Relaxed structures: CaSi2

A uniaxial stress strained CaSi2 along [11-20]. Positive strain is tensile. The atoms and the rest of the lattice relaxed, so that the only stress is the imposed one.

CaSi2 (R-3m), relaxed in PBE+D3(BJ) (VASP):
{"group": "R-3m", "cell": {"a": 3.795, "c": 15.626}, "sites": [["Ca", "3a", 0, 0, 0], ["Si", "6c", 0, 0, 0.1978]]}

CaSi2 (R-3m), -2.4% uniaxial strain along [11-20], relaxed in PBEsol (our DFT code):
{"group": "C2/m", "cell": {"a": 6.644, "b": 3.718, "c": 5.678, "beta": 112.73}, "sites": [["Ca", "2a", 0, 0, 0], ["Si", "4i", 0.1959, 0, 0.5932]]}

CaSi2 (R-3m), -2.4% uniaxial strain along [11-20], relaxed in r2SCAN (our DFT code):
{"group": "C2/m", "cell": {"a": 6.689, "b": 3.746, "c": 5.731, "beta": 112.73}, "sites": [["Ca", "2a", 0, 0, 0], ["Si", "4i", 0.1954, 0, 0.5909]]}

CaSi2 (R-3m), -1.2% uniaxial strain along [11-20], relaxed in PBEsol (our DFT code):
{"group": "C2/m", "cell": {"a": 6.622, "b": 3.764, "c": 5.673, "beta": 112.79}, "sites": [["Ca", "2a", 0, 0, 0], ["Si", "4i", 0.1968, 0, 0.5931]]}

CaSi2 (R-3m), -1.2% uniaxial strain along [11-20], relaxed in r2SCAN (our DFT code):
{"group": "C2/m", "cell": {"a": 6.669, "b": 3.792, "c": 5.725, "beta": 112.77}, "sites": [["Ca", "2a", 0, 0, 0], ["Si", "4i", 0.1961, 0, 0.5908]]}

CaSi2 (R-3m), +1.2% uniaxial strain along [11-20], relaxed in PBEsol (our DFT code):
{"group": "C2/m", "cell": {"a": 6.573, "b": 3.855, "c": 5.658, "beta": 112.88}, "sites": [["Ca", "2a", 0, 0, 0], ["Si", "4i", 0.1986, 0, 0.5928]]}

CaSi2 (R-3m), +1.2% uniaxial strain along [11-20], relaxed in r2SCAN (our DFT code):
{"group": "C2/m", "cell": {"a": 6.625, "b": 3.884, "c": 5.709, "beta": 112.82}, "sites": [["Ca", "2a", 0, 0, 0], ["Si", "4i", 0.1977, 0, 0.5906]]}

CaSi2 (R-3m), +2.4% uniaxial strain along [11-20], relaxed in PBEsol (our DFT code):
{"group": "C2/m", "cell": {"a": 6.548, "b": 3.901, "c": 5.65, "beta": 112.92}, "sites": [["Ca", "2a", 0, 0, 0], ["Si", "4i", 0.1995, 0, 0.5927]]}

CaSi2 (R-3m), +2.4% uniaxial strain along [11-20], relaxed in PBE+D3(BJ) (VASP):
{"group": "C2/m", "cell": {"a": 6.524, "b": 3.886, "c": 5.635, "beta": 112.92}, "sites": [["Ca", "2a", 0, 0, 0], ["Si", "4i", 0.1997, 0, 0.5932]]}

CaSi2 (R-3m), +2.4% uniaxial strain along [11-20], relaxed in r2SCAN (our DFT code):
{"group": "C2/m", "cell": {"a": 6.601, "b": 3.93, "c": 5.7, "beta": 112.83}, "sites": [["Ca", "2a", 0, 0, 0], ["Si", "4i", 0.1985, 0, 0.5906]]}

CaSi2 (R-3m), +2.4% uniaxial strain along [11-20], other dimensions held, relaxed in PBEsol (our DFT code):
{"group": "C2/m", "cell": {"a": 6.598, "b": 3.901, "c": 5.666, "beta": 112.84}, "sites": [["Ca", "2a", 0, 0, 0], ["Si", "4i", 0.1987, 0, 0.5923]]}

CaSi2 (R-3m), +2.4% uniaxial strain along [11-20], other dimensions held, relaxed in r2SCAN (our DFT code):
{"group": "C2/m", "cell": {"a": 6.648, "b": 3.93, "c": 5.718, "beta": 112.8}, "sites": [["Ca", "2a", 0, 0, 0], ["Si", "4i", 0.1979, 0, 0.5902]]}
